Relaxed structures: In4PAs2Sb

In In4PAs2Sb, every P atom was replaced by N or Bi. Each began in the structure of In4PAs2Sb, and the atoms and the lattice relaxed within its symmetry.

In4PAs2Sb (P-4m2), relaxed in PBEsol (Quantum ESPRESSO):
{"group": "P-4m2", "cell": {"a": 4.351, "c": 12.265}, "sites": [["As", "2f", 0.5, 0.5, 0.2366], ["In", "2g", 0, 0.5, 0.114], ["In", "2g", 0, 0.5, 0.6408], ["P", "1a", 0, 0, 0], ["Sb", "1d", 0, 0, 0.5]]}

In4PAs2Sb (P-4m2), relaxed in TM (VASP):
{"group": "P-4m2", "cell": {"a": 4.344, "c": 12.248}, "sites": [["As", "2f", 0.5, 0.5, 0.2362], ["In", "2g", 0, 0.5, 0.114], ["In", "2g", 0, 0.5, 0.6413], ["P", "1a", 0, 0, 0], ["Sb", "1d", 0, 0, 0.5]]}

In4NAs2Sb (P-4m2), relaxed in r2SCAN (VASP):
{"group": "P-4m2", "cell": {"a": 4.226, "c": 11.679}, "sites": [["As", "2f", 0.5, 0.5, 0.2144], ["In", "2g", 0, 0.5, 0.0814], ["In", "2g", 0, 0.5, 0.6532], ["N", "1a", 0, 0, 0], ["Sb", "1d", 0, 0, 0.5]]}

In4NAs2Sb (P-4m2), relaxed in PBEsol (Quantum ESPRESSO):
{"group": "P-4m2", "cell": {"a": 4.206, "c": 11.663}, "sites": [["As", "2f", 0.5, 0.5, 0.2141], ["In", "2g", 0, 0.5, 0.0804], ["In", "2g", 0, 0.5, 0.6539], ["N", "1a", 0, 0, 0], ["Sb", "1d", 0, 0, 0.5]]}

In4BiAs2Sb (P-4m2), relaxed in PBEsol (Quantum ESPRESSO):
{"group": "P-4m2", "cell": {"a": 4.495, "c": 12.715}, "sites": [["As", "2f", 0.5, 0.5, 0.2539], ["Bi", "1a", 0, 0, 0], ["In", "2g", 0, 0.5, 0.1391], ["In", "2g", 0, 0.5, 0.6312], ["Sb", "1d", 0, 0, 0.5]]}

In4BiAs2Sb (P-4m2), relaxed in TM (VASP):
{"group": "P-4m2", "cell": {"a": 4.481, "c": 12.709}, "sites": [["As", "2f", 0.5, 0.5, 0.2538], ["Bi", "1a", 0, 0, 0], ["In", "2g", 0, 0.5, 0.1391], ["In", "2g", 0, 0.5, 0.6316], ["Sb", "1d", 0, 0, 0.5]]}
